Computed properties of ZnCdSb2Te4Cl2 (C2/m)

This crystal was modelled from CdSbS2Cl (C2/m) by replacing S by Te, then replacing 50% of the Cd by Zn in an ordered pattern.

We optimised the atoms and lattice with plane-wave HSE06 in our DFT code, keeping the symmetry. For comparison we relaxed it with r2SCAN (our DFT code) and the machine-learned potential PET-MAD-S 1.6.

Computing times, on virtual CPUs of a shared AMD EPYC server
Method | k-points | One run
HSE06 (our DFT code) | 6×6×3 | 2.3 min on 6 CPUs
r2SCAN (our DFT code) | 6×6×3 | 2 min on 1 CPU
r2SCAN+SOC (our DFT code) | 6×6×3 | 3.4 min on 2 CPUs
HISS (our DFT code) | 4×4×2 | 89 s on 2 CPUs
PET-MAD-S 1.6 | n/a | under 1 s on 1 CPU
One run is the wall time to compute the 10-atom cell from scratch, at fixed geometry with those k-points, plus any analysis of its bands, orbitals and charges, which differs between methods. Semilocal runs correct the energies, forces and stresses of HISS (our DFT code) for a coarse k-mesh, and a single run's time leaves them out.

A machine-learned potential finds that this structure, once disturbed, distorts and gains at least 65 meV per atom. Spin-orbit coupling is left out of the properties listed below, though the crystal holds Sb and Te.

Property | HSE06 | r2SCAN | PET-MAD-S 1.6
Band gap (eV) | 1.41 | 1.07 | n/a
Formation energy (eV/atom) | −0.445 | −0.463 | −0.486
Volume per atom (Å³) | 31.06 | 30.66 | 30.82
Harmonic-mean electron mass (m_e) | n/a | 0.201 | n/a
Harmonic-mean hole mass (m_e) | n/a | 0.65 | n/a

In HSE06 the gap is direct. The hybrid HISS in our DFT code disagrees on the harmonic-mean hole mass, giving 0.32 m_e. vdW-DF3-opt1 typically makes a semiconductor's gap 1.2 eV too narrow. VdW-DF3-opt1 in the program Quantum ESPRESSO disagrees on the band gap, giving 0.60 eV.

At 0 K, PBEsol in our DFT code finds it unstable, with imaginary vibration at the zone centre (down to 82i cm⁻¹).

Monoclinic, C2/m (No. 12), with a = 14.749 Å, b = 4.123 Å, c = 10.227 Å, β = 92.6°
Te 4i (0.0866, 0, 0.7636), 4i (0.3573, 0, 0.5593)
Cl 4i (0.5931, 0, 0.0898)
Zn 2a (0, 0, 0)
Cd 2c (0, 0, 1/2)
Sb 4i (0.2836, 0, 0.3020)